Relaxed structures: SbNbC2

A second layer was laid on a sheet of SbNbC2, in different stackings. The atoms and the in-plane lattice relaxed, and the threefold axis kept the layers from sliding.

A sheet of SbNbC2, relaxed in PBE+D3(BJ) (VASP):
4
Lattice="3.3934 0 0 -1.6967 2.9388 0 0 0 16.5123" pbc="T T F"
Sb 0 0 6.474
C 1.697 0.98 7.519
Nb 1.697 0.98 9.628
C 0 1.959 10.138

A sheet of SbNbC2, two layers, parallel, Sb over Nb, relaxed in PBE+D3(BJ) (VASP):
8
Lattice="3.4107 0 0 -1.7054 2.9538 0 0 0 23.2826" pbc="T T F"
Sb 1.705 0.985 6.709
C 0 1.969 7.745
Nb 0 1.969 9.87
C 0 0 10.361
Sb 0 1.969 12.937
C 0 0 13.943
Nb 0 0 16.058
C 1.705 0.985 16.548

A sheet of SbNbC2, two layers, turned 180°, Sb over C, relaxed in PBE+D3(BJ) (VASP):
8
Lattice="3.3908 0 0 -1.6954 2.9365 0 0 0 23.9826" pbc="T T F"
Sb 1.695 0.979 6.53
C 0 1.958 7.574
Nb 0 1.958 9.681
C 0 0 10.199
Sb 0 0 13.78
C 0 1.958 14.826
Nb 0 1.958 16.934
C 1.695 0.979 17.446

A sheet of SbNbC2, two layers, turned 180°, Sb over Nb, relaxed in PBE+D3(BJ) (VASP):
8
Lattice="3.4176 0 0 -1.7088 2.9597 0 0 0 23.2826" pbc="T T F"
Sb 1.709 0.987 6.754
C 0 1.973 7.786
Nb 0 1.973 9.914
C 0 0 10.423
Sb 0 1.973 12.905
C 1.709 0.987 13.892
Nb 1.709 0.987 16.009
C 0 0 16.489

A sheet of SbNbC2, two layers, turned 180°, Sb over Sb, relaxed in PBE+D3(BJ) (VASP):
8
Lattice="3.3936 0 0 -1.6968 2.9389 0 0 0 23.2826" pbc="T T F"
Sb 1.697 0.98 6.364
C 0 1.959 7.404
Nb 0 1.959 9.511
C 0 0 10.023
Sb 1.697 0.98 13.255
C 0 0 14.297
Nb 0 0 16.405
C 0 1.959 16.913
